Relaxed structures: Ni

In pure Ni, a fraction x of the Ni atoms was replaced by Fe. Every composition used one cell of 4 atoms, and the atoms and the lattice relaxed.

FeNi (P4/mmm), spin-polarized, relaxed in revPBE (Quantum ESPRESSO):
{"group": "P4/mmm", "cell": {"a": 2.534, "c": 3.602}, "sites": [["Fe", "1a", 0, 0, 0], ["Ni", "1d", 0.5, 0.5, 0.5]]}

Fe3Ni (Pm-3m), spin-polarized, relaxed in PBEsol (VASP):
{"group": "Pm-3m", "cell": {"a": 3.483}, "sites": [["Fe", "3d", 0, 0, 0.5], ["Ni", "1b", 0.5, 0.5, 0.5]]}

Fe (Fm-3m), relaxed in revPBE (Quantum ESPRESSO) (doubtful):
{"group": "Fm-3m", "cell": {"a": 3.465}, "sites": [["Fe", "4a", 0, 0, 0]]}
